Relaxed structures: Al3B5N6P2

In Al3B5N6P2, every Al atom was replaced by Ga or In. Each began in the structure of Al3B5N6P2, and the atoms and the lattice relaxed within its symmetry.

Al3B5N6P2 (P3m1), unstable to distortion according to a learned potential, relaxed in rVV10:
{"group": "P3m1", "cell": {"a": 2.972, "c": 28.257}, "sites": [["Al", "1b", "1/3", "2/3", 0.3122], ["Al", "1b", "1/3", "2/3", 0.5615], ["Al", "1b", "1/3", "2/3", 0.6927], ["B", "1b", "1/3", "2/3", 0.0526], ["B", "1b", "1/3", "2/3", 0.1912], ["B", "1b", "1/3", "2/3", 0.437], ["B", "1b", "1/3", "2/3", 0.817], ["B", "1b", "1/3", "2/3", 0.9356], ["N", "1a", 0, 0, 0.3124], ["N", "1a", 0, 0, 0.5614], ["N", "1a", 0, 0, 0.817], ["N", "1c", "2/3", "1/3", 0.437], ["N", "1c", "2/3", "1/3", 0.6927], ["N", "1c", "2/3", "1/3", 0.9354], ["P", "1a", 0, 0, 0.0594], ["P", "1c", "2/3", "1/3", 0.1848]]}

Ga3B5N6P2 (P3m1), unstable to distortion according to a learned potential, relaxed in rVV10:
{"group": "P3m1", "cell": {"a": 3.027, "c": 27.913}, "sites": [["B", "1b", "1/3", "2/3", 0.0566], ["B", "1b", "1/3", "2/3", 0.1887], ["B", "1b", "1/3", "2/3", 0.4394], ["B", "1b", "1/3", "2/3", 0.8134], ["B", "1b", "1/3", "2/3", 0.9334], ["Ga", "1b", "1/3", "2/3", 0.3166], ["Ga", "1b", "1/3", "2/3", 0.5627], ["Ga", "1b", "1/3", "2/3", 0.6906], ["N", "1a", 0, 0, 0.3155], ["N", "1a", 0, 0, 0.562], ["N", "1a", 0, 0, 0.8134], ["N", "1c", "2/3", "1/3", 0.4393], ["N", "1c", "2/3", "1/3", 0.6893], ["N", "1c", "2/3", "1/3", 0.9332], ["P", "1a", 0, 0, 0.0566], ["P", "1c", "2/3", "1/3", 0.1893]]}

Ga3B5N6P2 (P3m1), held on the lattice of Al3B5N6P2, relaxed in r2SCAN+rVV10 (doubtful):
{"group": "P3m1", "cell": {"a": 2.949, "c": 27.904}, "sites": [["B", "1b", "1/3", "2/3", 0.0653], ["B", "1b", "1/3", "2/3", 0.1985], ["B", "1b", "1/3", "2/3", 0.4358], ["B", "1b", "1/3", "2/3", 0.8116], ["B", "1b", "1/3", "2/3", 0.9347], ["Ga", "1b", "1/3", "2/3", 0.309], ["Ga", "1b", "1/3", "2/3", 0.5556], ["Ga", "1b", "1/3", "2/3", 0.6831], ["N", "1a", 0, 0, 0.3199], ["N", "1a", 0, 0, 0.5654], ["N", "1a", 0, 0, 0.812], ["N", "1c", "2/3", "1/3", 0.4365], ["N", "1c", "2/3", "1/3", 0.6913], ["N", "1c", "2/3", "1/3", 0.935], ["P", "1a", 0, 0, 0.0574], ["P", "1c", "2/3", "1/3", 0.1889]]}

Ga3B5N6P2 (P3m1), held on the lattice of Al3B5N6P2, relaxed in rVV10:
{"group": "P3m1", "cell": {"a": 2.972, "c": 28.27}, "sites": [["B", "1b", "1/3", "2/3", 0.0643], ["B", "1b", "1/3", "2/3", 0.1976], ["B", "1b", "1/3", "2/3", 0.4354], ["B", "1b", "1/3", "2/3", 0.812], ["B", "1b", "1/3", "2/3", 0.9342], ["Ga", "1b", "1/3", "2/3", 0.3088], ["Ga", "1b", "1/3", "2/3", 0.554], ["Ga", "1b", "1/3", "2/3", 0.6821], ["N", "1a", 0, 0, 0.3223], ["N", "1a", 0, 0, 0.567], ["N", "1a", 0, 0, 0.8124], ["N", "1c", "2/3", "1/3", 0.4363], ["N", "1c", "2/3", "1/3", 0.6937], ["N", "1c", "2/3", "1/3", 0.9345], ["P", "1a", 0, 0, 0.0573], ["P", "1c", "2/3", "1/3", 0.1882]]}
